Relaxed structures: TiGeN2O

Films of TiGeN2O with (010) faces were cut to different thicknesses. Each has the bulk's composition, and bare surfaces. Indices refer to the conventional cell of the ordered crystal (Cc). The in-plane lattice was held at the bulk's, and all atoms relaxed.

TiGeN2O (Cc), relaxed in HSE06:
{"group": "Cc", "cell": {"a": 9.764, "b": 5.99, "c": 5.244, "beta": 90.07}, "sites": [["Ge", "4a", 0.3217, 0.3543, 0.6244], ["N", "4a", 0.2243, 0.1258, 0.7713], ["N", "4a", 0.2802, 0.3822, 0.2863], ["O", "4a", 0.4972, 0.3011, 0.6702], ["Ti", "4a", 0.1765, 0.1528, 0.1198]]}

The (010) surface of TiGeN2O (Cc), 6.0 Å film, relaxed in HSE06:
20
Lattice="5.2445 0.0046 0 0.0002 9.7619 0 0 0 18.4184" pbc="T T F"
O 4.095 4.931 6.415
N 1.168 3.03 6.894
Ti 4.615 6.632 6.911
Ge 4.777 3.505 7.138
N 1.077 6.748 7.144
N 3.737 2.68 8.316
Ge 1.969 3.1 8.493
N 3.823 7.005 8.544
Ti 1.975 6.459 8.732
O 1.903 4.745 9.192
O 4.525 9.628 9.227
Ti 4.597 1.581 9.687
N 1.2 2.122 9.874
Ge 4.592 7.983 9.925
N 1.115 7.559 10.102
N 3.7 1.869 11.274
Ge 2.154 8.384 11.281
Ti 1.993 1.749 11.507
N 3.791 7.913 11.525
O 1.473 0.048 12.004

The (010) surface of TiGeN2O (Cc), 6.0 Å film, relaxed in PBEsol:
20
Lattice="5.2428 -0.0001 0 -0.0087 9.7922 0 0 0 18.4184" pbc="T T F"
O 4.048 4.967 6.415
N 1.194 3.113 6.853
Ti 4.585 6.655 6.925
Ge 4.785 3.549 7.137
N 1.068 6.722 7.17
N 3.744 2.677 8.296
Ge 1.972 3.109 8.478
N 3.815 6.989 8.581
Ti 1.966 6.448 8.761
O 4.526 9.628 9.166
O 1.909 4.732 9.253
Ti 4.592 1.552 9.657
N 1.198 2.093 9.838
Ge 4.589 8.005 9.94
N 1.118 7.573 10.122
N 3.694 1.826 11.248
Ge 2.159 8.445 11.281
Ti 1.968 1.759 11.493
N 3.811 8.009 11.565
O 1.431 0.071 12.003

The (010) surface of TiGeN2O (Cc), 6.0 Å film, relaxed in r2SCAN:
20
Lattice="5.2408 0.0061 0 0.0028 9.7818 0 0 0 18.4184" pbc="T T F"
O 4.068 4.953 6.411
N 1.182 3.082 6.87
Ti 4.602 6.654 6.915
Ge 4.777 3.532 7.129
N 1.086 6.743 7.149
N 3.739 2.686 8.3
Ge 1.971 3.108 8.48
N 3.83 6.994 8.573
Ti 1.975 6.457 8.749
O 1.901 4.733 9.227
O 4.523 9.627 9.192
Ti 4.594 1.569 9.669
N 1.208 2.1 9.845
Ge 4.593 8.002 9.939
N 1.12 7.574 10.119
N 3.705 1.855 11.269
Ge 2.158 8.42 11.289
Ti 1.981 1.76 11.503
N 3.804 7.976 11.549
O 1.446 0.059 12.007

The (010) surface of TiGeN2O (Cc), 9.0 Å film, relaxed in HSE06:
30
Lattice="5.2445 0.0046 0 0.0002 9.7619 0 0 0 21.4208" pbc="T T F"
O 4.102 4.867 6.434
Ti 4.558 6.613 6.827
N 1.234 3.013 6.974
N 1.007 6.75 7.077
Ge 4.848 3.508 7.217
N 3.819 2.738 8.448
N 3.737 7.137 8.411
Ge 2.035 3.133 8.578
Ti 1.91 6.521 8.679
O 1.92 4.807 9.178
O 4.322 9.715 9.504
Ti 4.695 1.666 9.817
Ge 4.515 7.994 9.833
N 1.288 2.092 9.932
N 1.031 7.58 10.025
N 3.653 7.583 11.396
N 3.91 2.095 11.489
Ti 2.073 1.664 11.604
Ge 1.893 7.991 11.587
O 1.699 9.713 11.917
O 4.542 4.81 12.243
Ti 4.532 6.523 12.741
Ge 4.658 3.135 12.842
N 1.197 2.736 12.973
N 1.115 7.135 13.01
Ge 2.226 3.506 14.203
N 3.629 6.753 14.343
N 3.857 3.015 14.446
Ti 1.935 6.61 14.594
O 1.48 4.865 14.987

The (010) surface of TiGeN2O (Cc), 9.0 Å film, relaxed in PBEsol:
30
Lattice="5.2428 -0.0001 0 -0.0087 9.7922 0 0 0 21.4208" pbc="T T F"
O 4.053 4.882 6.433
Ti 4.525 6.623 6.808
N 1.269 3.09 6.95
N 0.995 6.715 7.077
Ge 4.866 3.549 7.233
N 3.723 7.15 8.401
N 3.836 2.744 8.456
Ge 2.047 3.152 8.582
Ti 1.899 6.522 8.682
O 1.939 4.818 9.234
O 4.28 9.74 9.492
Ti 4.697 1.655 9.822
Ge 4.494 8.01 9.832
N 1.296 2.079 9.917
N 1.018 7.608 10.013
N 3.64 7.608 11.408
N 3.917 2.079 11.504
Ti 2.076 1.656 11.599
Ge 1.872 8.01 11.589
O 1.658 9.74 11.929
O 4.56 4.818 12.187
Ti 4.52 6.522 12.739
Ge 4.668 3.152 12.839
N 1.215 2.744 12.965
N 1.101 7.15 13.02
Ge 2.244 3.549 14.188
N 3.616 6.715 14.344
N 3.891 3.09 14.471
Ti 1.903 6.623 14.612
O 1.431 4.882 14.988

The (010) surface of TiGeN2O (Cc), 9.0 Å film, relaxed in r2SCAN:
30
Lattice="5.2408 0.0061 0 0.0028 9.7818 0 0 0 21.4208" pbc="T T F"
O 4.072 4.878 6.428
Ti 4.545 6.627 6.809
N 1.253 3.069 6.963
N 1.016 6.731 7.066
Ge 4.852 3.536 7.219
N 3.825 2.75 8.447
N 3.743 7.144 8.411
Ge 2.04 3.149 8.581
Ti 1.911 6.524 8.681
O 1.932 4.81 9.222
O 4.292 9.729 9.489
Ti 4.693 1.662 9.816
Ge 4.509 8.011 9.834
N 1.297 2.081 9.916
N 1.031 7.608 10.019
N 3.652 7.611 11.402
N 3.918 2.084 11.505
Ti 2.072 1.659 11.605
Ge 1.889 8.008 11.587
O 1.672 9.726 11.932
O 4.552 4.813 12.199
Ti 4.532 6.527 12.74
Ge 4.66 3.152 12.84
N 1.204 2.747 12.974
N 1.122 7.141 13.01
Ge 2.231 3.532 14.201
N 3.636 6.734 14.355
N 3.873 3.072 14.458
Ti 1.924 6.624 14.611
O 1.451 4.875 14.993

The (010) surface of TiGeN2O (Cc), 12.0 Å film, relaxed in HSE06:
40
Lattice="5.2445 0.0046 0 0.0002 9.7619 0 0 0 24.4232" pbc="T T F"
O 4.096 4.903 6.44
Ti 4.592 6.638 6.845
N 1.192 3.023 6.968
N 1.046 6.776 7.077
Ge 4.805 3.516 7.205
N 3.768 2.723 8.414
N 3.79 7.13 8.445
Ge 1.99 3.138 8.572
Ti 1.949 6.529 8.677
O 1.916 4.814 9.173
O 4.332 9.711 9.523
Ti 4.643 1.679 9.803
N 1.224 2.117 9.932
Ge 4.577 7.998 9.859
N 1.098 7.599 10.027
N 3.734 7.589 11.434
N 3.833 2.158 11.453
Ti 2 1.691 11.619
Ge 1.962 7.992 11.597
O 1.734 9.709 11.917
O 4.356 4.83 12.506
Ge 4.584 3.113 12.826
Ti 4.623 6.574 12.804
N 1.111 2.706 12.989
N 1.21 7.037 12.971
N 3.72 2.72 14.397
N 3.846 7 14.491
Ge 1.954 3.115 14.564
Ti 2.021 6.558 14.62
O 1.71 4.828 14.9
O 4.538 9.698 15.25
Ti 4.571 1.651 15.746
Ge 4.612 8.021 15.851
N 1.167 2.247 15.978
N 1.146 7.601 16.009
Ge 2.182 8.394 17.218
N 3.668 1.897 17.346
N 3.814 7.906 17.455
Ti 1.97 1.754 17.579
O 1.474 0.02 17.984

The (010) surface of TiGeN2O (Cc), 12.0 Å film, relaxed in PBEsol:
40
Lattice="5.2428 -0.0001 0 -0.0087 9.7922 0 0 0 24.4232" pbc="T T F"
O 4.048 4.924 6.433
Ti 4.564 6.652 6.824
N 1.223 3.099 6.939
N 1.039 6.744 7.072
Ge 4.818 3.557 7.213
N 3.78 2.728 8.412
N 3.783 7.14 8.437
Ge 1.997 3.157 8.572
Ti 1.944 6.531 8.675
O 1.935 4.824 9.225
O 4.292 9.733 9.506
Ti 4.641 1.67 9.8
N 1.228 2.104 9.914
Ge 4.565 8.015 9.856
N 1.096 7.631 10.01
N 3.73 7.616 11.445
N 3.832 2.151 11.452
Ti 1.996 1.687 11.611
Ge 1.95 8.014 11.595
O 1.702 9.737 11.927
O 4.328 4.841 12.496
Ge 4.576 3.118 12.828
Ti 4.614 6.583 12.812
N 1.113 2.72 12.978
N 1.206 7.047 12.971
N 3.722 2.734 14.414
N 3.845 7 14.509
Ge 1.947 3.119 14.567
Ti 2.015 6.566 14.624
O 1.675 4.837 14.918
O 4.552 9.72 15.198
Ti 4.569 1.635 15.748
Ge 4.614 8.053 15.852
N 1.165 2.244 15.986
N 1.155 7.624 16.011
Ge 2.193 8.453 17.21
N 3.664 1.847 17.352
N 3.84 7.995 17.484
Ti 1.947 1.756 17.599
O 1.431 0.028 17.991

The (010) surface of TiGeN2O (Cc), 12.0 Å film, relaxed in r2SCAN:
40
Lattice="5.2408 0.0061 0 0.0028 9.7818 0 0 0 24.4232" pbc="T T F"
O 4.067 4.915 6.43
Ti 4.582 6.652 6.824
N 1.21 3.076 6.959
N 1.057 6.756 7.062
Ge 4.808 3.544 7.207
N 3.773 2.739 8.415
N 3.799 7.135 8.442
Ge 1.993 3.155 8.576
Ti 1.953 6.534 8.676
O 1.924 4.818 9.218
O 4.301 9.725 9.501
Ti 4.64 1.676 9.799
N 1.234 2.103 9.918
Ge 4.575 8.019 9.854
N 1.104 7.634 10.014
N 3.737 7.619 11.435
N 3.839 2.148 11.463
Ti 1.999 1.688 11.622
Ge 1.961 8.011 11.594
O 1.711 9.721 11.94
O 4.33 4.833 12.483
Ge 4.58 3.123 12.829
Ti 4.621 6.582 12.801
N 1.115 2.725 12.988
N 1.22 7.036 12.96
N 3.723 2.746 14.409
N 3.856 6.997 14.505
Ge 1.953 3.125 14.569
Ti 2.021 6.564 14.624
O 1.679 4.831 14.922
O 4.546 9.712 15.206
Ti 4.572 1.646 15.747
Ge 4.615 8.049 15.847
N 1.177 2.241 15.981
N 1.154 7.627 16.009
Ge 2.189 8.432 17.216
N 3.676 1.868 17.361
N 3.831 7.97 17.465
Ti 1.96 1.758 17.6
O 1.445 0.021 17.993
